Relaxed structures: VCu3

In VCu3, every V atom was replaced by Ti, Cr or Zn. Each began in the structure of VCu3, and the atoms and the lattice relaxed within its symmetry.

VCu3 (Fm-3m), relaxed in AM05 (VASP):
{"group": "Fm-3m", "cell": {"a": 5.734}, "sites": [["Cu", "4b", 0, 0, 0.5], ["Cu", "8c", 0.25, 0.25, 0.25], ["V", "4a", 0, 0, 0]]}

VCu3 (Fm-3m), relaxed in MS-PBEl (VASP):
{"group": "Fm-3m", "cell": {"a": 5.754}, "sites": [["Cu", "4b", 0, 0, 0.5], ["Cu", "8c", 0.25, 0.25, 0.25], ["V", "4a", 0, 0, 0]]}

TiCu3 (Fm-3m), unstable to distortion according to a learned potential, relaxed in MS-PBEl (VASP):
{"group": "Fm-3m", "cell": {"a": 5.87}, "sites": [["Cu", "4b", 0, 0, 0.5], ["Cu", "8c", 0.25, 0.25, 0.25], ["Ti", "4a", 0, 0, 0]]}

CrCu3 (Fm-3m), spin-polarized, not the ground state, unstable to distortion according to a learned potential, relaxed in PBEsol (our DFT code):
{"group": "Fm-3m", "cell": {"a": 5.774}, "sites": [["Cr", "4a", 0, 0, 0], ["Cu", "4b", 0, 0, 0.5], ["Cu", "8c", 0.25, 0.25, 0.25]]}

CrCu3 (Fm-3m), spin-polarized, not the ground state, unstable to distortion according to a learned potential, relaxed in AM05 (VASP):
{"group": "Fm-3m", "cell": {"a": 5.781}, "sites": [["Cr", "4a", 0, 0, 0], ["Cu", "4b", 0, 0, 0.5], ["Cu", "8c", 0.25, 0.25, 0.25]]}

CrCu3 (Fm-3m), spin-polarized, not the ground state, unstable to distortion according to a learned potential, relaxed in MS-PBEl (VASP):
{"group": "Fm-3m", "cell": {"a": 5.837}, "sites": [["Cr", "4a", 0, 0, 0], ["Cu", "4b", 0, 0, 0.5], ["Cu", "8c", 0.25, 0.25, 0.25]]}

CrCu3 (Fm-3m), spin-polarized, not the ground state, unstable to distortion according to a learned potential, relaxed in HSE06 (our DFT code):
{"group": "Fm-3m", "cell": {"a": 5.96}, "sites": [["Cr", "4a", 0, 0, 0], ["Cu", "4b", 0, 0, 0.5], ["Cu", "8c", 0.25, 0.25, 0.25]]}

CrCu3 (Fm-3m), spin-polarized, not the ground state, unstable to distortion according to a learned potential, relaxed in vdW-DF-cx (SIESTA):
{"group": "Fm-3m", "cell": {"a": 5.788}, "sites": [["Cr", "4a", 0, 0, 0], ["Cu", "4b", 0, 0, 0.5], ["Cu", "8c", 0.25, 0.25, 0.25]]}

ZnCu3 (Fm-3m), unstable to distortion according to a learned potential, relaxed in r2SCAN (our DFT code):
{"group": "Fm-3m", "cell": {"a": 5.756}, "sites": [["Cu", "4b", 0, 0, 0.5], ["Cu", "8c", 0.25, 0.25, 0.25], ["Zn", "4a", 0, 0, 0]]}

ZnCu3 (Fm-3m), unstable to distortion according to a learned potential, relaxed in PBEsol (our DFT code):
{"group": "Fm-3m", "cell": {"a": 5.735}, "sites": [["Cu", "4b", 0, 0, 0.5], ["Cu", "8c", 0.25, 0.25, 0.25], ["Zn", "4a", 0, 0, 0]]}

ZnCu3 (Fm-3m), unstable to distortion according to a learned potential, relaxed in MS-PBEl (VASP):
{"group": "Fm-3m", "cell": {"a": 5.758}, "sites": [["Cu", "4b", 0, 0, 0.5], ["Cu", "8c", 0.25, 0.25, 0.25], ["Zn", "4a", 0, 0, 0]]}

ZnCu3 (Fm-3m), unstable to distortion according to a learned potential, relaxed in HSE06 (our DFT code):
{"group": "Fm-3m", "cell": {"a": 5.848}, "sites": [["Cu", "4b", 0, 0, 0.5], ["Cu", "8c", 0.25, 0.25, 0.25], ["Zn", "4a", 0, 0, 0]]}

TiCu3 (Fm-3m), held on the lattice of VCu3, relaxed in r2SCAN (our DFT code):
{"group": "Fm-3m", "cell": {"a": 5.753}, "sites": [["Cu", "4b", 0, 0, 0.5], ["Cu", "8c", 0.25, 0.25, 0.25], ["Ti", "4a", 0, 0, 0]]}

TiCu3 (Fm-3m), held on the lattice of VCu3, relaxed in PBEsol (our DFT code):
{"group": "Fm-3m", "cell": {"a": 5.731}, "sites": [["Cu", "4b", 0, 0, 0.5], ["Cu", "8c", 0.25, 0.25, 0.25], ["Ti", "4a", 0, 0, 0]]}

TiCu3 (Fm-3m), held on the lattice of VCu3, relaxed in MS-PBEl (VASP):
{"group": "Fm-3m", "cell": {"a": 5.754}, "sites": [["Cu", "4b", 0, 0, 0.5], ["Cu", "8c", 0.25, 0.25, 0.25], ["Ti", "4a", 0, 0, 0]]}

TiCu3 (Fm-3m), held on the lattice of VCu3, relaxed in HSE06 (our DFT code):
{"group": "Fm-3m", "cell": {"a": 5.79}, "sites": [["Cu", "4b", 0, 0, 0.5], ["Cu", "8c", 0.25, 0.25, 0.25], ["Ti", "4a", 0, 0, 0]]}
